Relaxed structures: MnSe2

One point defect at a time was put into MnSe2: Mn vacancy; H interstitial. The perfect cell has 24 atoms. Its lattice was held, and the atoms relaxed.

A neutral H interstitial in MnSe2 (Pa-3), 24-atom cell, spin-polarized, not the ground state, relaxed in PBEsol:
{"group": "R3", "cell": {"a": 8.195, "c": 20.073}, "sites": [["H", "3a", 0, 0, 0.5822], ["Mn", "3a", 0, 0, 0.0035], ["Mn", "3a", 0, 0, 0.5069], ["Mn", "9b", 0.0004, 0.4979, 0.503], ["Mn", "9b", 0.0014, 0.5006, 0.0035], ["Se", "3a", 0, 0, 0.1888], ["Se", "3a", 0, 0, 0.3173], ["Se", "3a", 0, 0, 0.6901], ["Se", "3a", 0, 0, 0.8179], ["Se", "9b", 0.0029, 0.2513, 0.9414], ["Se", "9b", 0.0035, 0.2494, 0.4419], ["Se", "9b", 0.0802, 0.6714, 0.2312], ["Se", "9b", 0.0849, 0.6703, 0.7322]]}
